Relaxed structures: V2RhPd2

Films of V2RhPd2 were cut with (001) or (101) faces. Each has the bulk's composition, and bare surfaces. Indices refer to the conventional cell of the ordered crystal (I4/mmm). The in-plane lattice was held at the bulk's, and all atoms relaxed.

V2RhPd2 (I4/mmm), relaxed in vdW-DF3-opt1 (Quantum ESPRESSO):
{"group": "I4/mmm", "cell": {"a": 2.702, "c": 18.846}, "sites": [["Pd", "4e", 0, 0, 0.1941], ["Rh", "2a", 0, 0, 0], ["V", "4e", 0, 0, 0.4045]]}

The (001) surface of V2RhPd2 (I4/mmm), 9.4 Å film, relaxed in r2SCAN (our DFT code):
5
Lattice="2.7063 0 0 0 2.7063 0 0 0 20.3037" pbc="T T F"
Pd 1.353 1.353 6.523
V 0 0 8.349
Rh 1.353 1.353 10.152
V 0 0 11.954
Pd 1.353 1.353 13.78

The (001) surface of V2RhPd2 (I4/mmm), 9.4 Å film, relaxed in PBEsol (our DFT code):
5
Lattice="2.6923 0 0 0 2.6923 0 0 0 20.3037" pbc="T T F"
Pd 1.346 1.346 6.55
V 0 0 8.357
Rh 1.346 1.346 10.152
V 0 0 11.947
Pd 1.346 1.346 13.754

The (001) surface of V2RhPd2 (I4/mmm), 9.4 Å film, relaxed in vdW-DF3-opt1 (Quantum ESPRESSO):
5
Lattice="2.7019 0 0 0 2.7019 0 0 0 20.3037" pbc="T T F"
Pd 1.351 1.351 6.538
V 0 0 8.353
Rh 1.351 1.351 10.152
V 0 0 11.951
Pd 1.351 1.351 13.766

The (101) surface of V2RhPd2 (I4/mmm), 8.0 Å film, spin-polarized, relaxed in r2SCAN (our DFT code) (doubtful):
15
Lattice="9.6649 0.0047 0 -0.3802 2.6795 0 0 0 20.4852" pbc="T T F"
V 7.896 1.12 6.603
Pd 3.83 0.543 7.08
Rh 0.375 0.053 7.538
Pd 5.968 2.214 7.947
V 2.157 1.673 8.689
V 8.28 1.175 9.059
Pd 4.363 0.619 9.763
Rh 0.763 0.108 10.243
Pd 6.448 2.282 10.722
V 2.531 1.726 11.426
V 8.654 1.228 11.796
Pd 4.843 0.687 12.538
Rh 1.152 0.163 12.947
Pd 6.981 2.357 13.405
V 2.915 1.78 13.882

The (101) surface of V2RhPd2 (I4/mmm), 8.0 Å film, spin-polarized, relaxed in PBEsol (our DFT code):
15
Lattice="9.5818 0 0 -0.3782 2.6656 0 0 0 20.4852" pbc="T T F"
V 7.884 1.119 6.721
Pd 3.736 0.53 7.114
Rh 0.405 0.058 7.592
Pd 5.916 2.199 7.952
V 2.162 1.666 8.759
V 8.179 1.161 9.056
Pd 4.336 0.615 9.767
Rh 0.756 0.107 10.243
Pd 6.38 2.265 10.718
V 2.538 1.72 11.43
V 8.554 1.214 11.727
Pd 4.801 0.681 12.534
Rh 1.108 0.157 12.893
Pd 6.981 2.35 13.371
V 2.833 1.762 13.764
